Computed properties of NbMoIr6 (P-6m2)

NbMoIr6 was derived from NbMoCo6 (P-6m2; itself made from NbCo3 by substitution) by replacing Co by Ir.

r2SCAN: meta-GGA DFT (VASP), gave the structure
SevenNet-0: machine-learned potential, relaxed for itself

Computing times, on virtual CPUs of a shared Intel Xeon server
Method | k-points | One run
r2SCAN (VASP) | 9×9×10 | not given
r2SCAN (GPAW) | 9×9×10 | 5.4 min on 8 CPUs
r2SCAN+rVV10 (VASP) | 9×9×10 | not given
SevenNet-0 | n/a | under 1 s on 1 CPU
One run is the wall time to compute the 8-atom cell from scratch, at fixed geometry with those k-points, plus any analysis of its bands, orbitals and charges, which differs between methods.

The density of states is a broadened average over interpolated bands, and can be 20% or more from the value at the Fermi level itself.

The crystal is hexagonal (P-6m2). Its primitive cell in fractional coordinates:
a, b, c = 5.532, 5.532, 4.425 Å; α, β, γ = 90°, 90°, 120°
Ir 0.3268 0.1634 0.5
Ir 0.8366 0.6732 0.5
Ir 0.1672 0.8328 0
Ir 0.6657 0.8328 0
Ir 0.1672 0.3343 0
Ir 0.8366 0.1634 0.5
Nb 0.6667 0.3333 0
Mo 0.3333 0.6667 0.5

Property | r2SCAN | SevenNet-0
Formation energy (eV/atom) | −0.531 | −0.443
Volume per atom (Å³) | 14.66 | 15.01
Bulk modulus (GPa) | n/a | 307
Density of states at E_F (states/eV per atom) | 0.46 | n/a

It has no band gap in r2SCAN, and the states at the Fermi level are mainly Ir d.

At 0 K, SevenNet-0 finds no imaginary vibration in a supercell of 64 atoms.